Trigonal Ru3RhPt2 from first principles

The starting structure is that of Ru (P6_3/mmc), with 1/6 of the Ru replaced by Rh and 1/3 of the Ru replaced by Pt in one ordered arrangement.

Method
r2SCAN: meta-GGA DFT (our DFT code), gave the structure
HSE06: hybrid DFT (our DFT code), at the r2SCAN geometry
PBEsol: plane-wave DFT (our DFT code), relaxed for itself

Computing times, on virtual CPUs of a shared Intel Xeon server
Method | k-points | One run
r2SCAN (our DFT code) | 15×15×3 | 2.2 min on 2 CPUs
r2SCAN (VASP) | 15×15×3 | not given
PBEsol (our DFT code) | 15×15×3 | 88 s on 1 CPU
MVS (VASP) | 15×15×3 | not given
r2SCAN+D3(BJ) (our DFT code) | 15×15×3 | 1.7 min on 1 CPU
HSE06 (our DFT code) | 14×14×3 | 2.3 min on 8 CPUs
HSE03 (our DFT code) | 14×14×3 | 1.9 min on 8 CPUs
PBEsol+DMFT (w2dynamics) | 14×14×2 | not given
One run is the wall time to compute the 6-atom cell from scratch, at fixed geometry with those k-points, plus any analysis of its bands, orbitals and charges, which differs between methods. DMFT's k-points and times are for primitive cells, which can have fewer atoms, and one run covers its bands and all the iterations of its loop.

HSE06 tends to make a metal's bands too wide and its moments too large, so a GGA is often nearer to measurement. The density of states is a broadened average over interpolated bands, and can be 20% or more from the value at the Fermi level itself.

Structure
The crystal is trigonal (P3m1). Its primitive cell in JSON:
{"lattice_angstrom": [[2.7182, 0.0, 0.0], [-1.3591, 2.354, 0.0], [0.0, 0.0, 13.2969]], "species": ["Ru", "Ru", "Ru", "Rh", "Pt", "Pt"], "fractional": [[0.6667, 0.3333, 0.0766], [0.6667, 0.3333, 0.7636], [0.0, 0.0, 0.9192], [0.0, 0.0, 0.2367], [0.6667, 0.3333, 0.4107], [0.0, 0.0, 0.5932]]}

Stability
At 0 K, PBEsol finds no imaginary vibration at the zone centre.

Properties
Property | Method and value
Formation energy (eV/atom) | r2SCAN gives −0.005, PBEsol gives −0.003
Volume per atom (Å³) | r2SCAN gives 14.18, PBEsol gives 13.96
Bulk modulus (GPa) | PBEsol gives 311
Density of states at E_F (states/eV per atom) | r2SCAN gives 1.04, HSE06 gives 0.79, PBEsol gives 1.09
Shear modulus (GPa) | PBEsol gives 112
Debye temperature from elasticity (K) | PBEsol gives 370

It has no band gap in r2SCAN, and the states at the Fermi level are mainly Ru d, Pt d and Rh d. It has none in HSE06 or HSE03 either. Dynamical mean-field theory (PBEsol+DMFT in w2dynamics; U = 4.5 eV and J = 0.67 eV on Rh d; U = 4.7 eV and J = 0.62 eV on Ru d) describes the paramagnet at 600 K. Such results depend on U and J. The paramagnet is a Fermi liquid. It has a mass enhancement of 1.1 and no large unscreened d moment.